Computed properties of RbGeBrI2 (Cm)

RbGeBrI2 was derived from CsGeBrI2 (Cm; itself made from CsGeI3 by substitution) by replacing Cs by Rb.

VASP relaxed the cell in PBEsol, with PBE PAW potentials (Ge_d, Br, Rb_sv, I), a 500 eV cutoff, Gaussian smearing of 0.02 eV. That geometry also served for G0W0@PBE (ABINIT). A copy was also relaxed with the machine-learned potential MACE-MPA-0.

Computing times, on virtual CPUs of a shared server
Method | k-points | One run
PBEsol (VASP) | 4×4×4 | not given
r2SCAN (GPAW) | 4×4×4 | 2.2 min on 2 CPUs
PBEsol0 (PySCF) | 2×2×2 | not given
G0W0@PBE (ABINIT) | 2×2×2 | not given
MACE-MPA-0 | n/a | under 1 s on 1 CPU
One run is the wall time to compute the 5-atom cell from scratch, at fixed geometry with those k-points, plus any analysis of its bands, orbitals and charges, which differs between methods.

A machine-learned potential finds that this structure, once disturbed, distorts and gains at least 8 meV per atom. The G0W0@PBE gap is rough, as its k-mesh is coarse. Spin-orbit coupling is left out of the properties listed below, though the crystal holds I. The formation energy's elemental references include the Br2 molecule and the I2 molecule. In PBEsol, the conduction edge lies off the points of symmetry and was only roughly located, which at times puts the electron mass 10% or more off.

data_RbGeBrI2
_symmetry_space_group_name_H-M 'Cm'
_symmetry_Int_Tables_number 8
_cell_length_a 8.476
_cell_length_b 8.28
_cell_length_c 5.55
_cell_angle_alpha 90
_cell_angle_beta 93.54
_cell_angle_gamma 90
loop_
_atom_site_label
_atom_site_fract_x
_atom_site_fract_y
_atom_site_fract_z
Ge1 0.5274 0 0.4563
Br1 0.4885 0 0.0032
I1 0.25 0.2515 0.5016
Rb1 0.0462 0 0.9753

Band gap (eV): PBEsol gives 0.71, G0W0@PBE gives 1.30
Formation energy (eV/atom): PBEsol gives −1.032, MACE-MPA-0 gives −1.046
Volume per atom (Å³): PBEsol gives 38.88, MACE-MPA-0 gives 44.22
Bulk modulus (GPa): MACE-MPA-0 gives 11
Harmonic-mean electron mass (m_e): PBEsol gives 0.255

In PBEsol the gap is nearly direct; the valence edge is mainly I p and Ge s; the conduction edge is mainly Ge p. The hybrid PBEsol0 in the program PySCF disagrees on the band gap, giving 1.91 eV.

At 0 K, PBEsol finds a vibration that is very soft or unstable.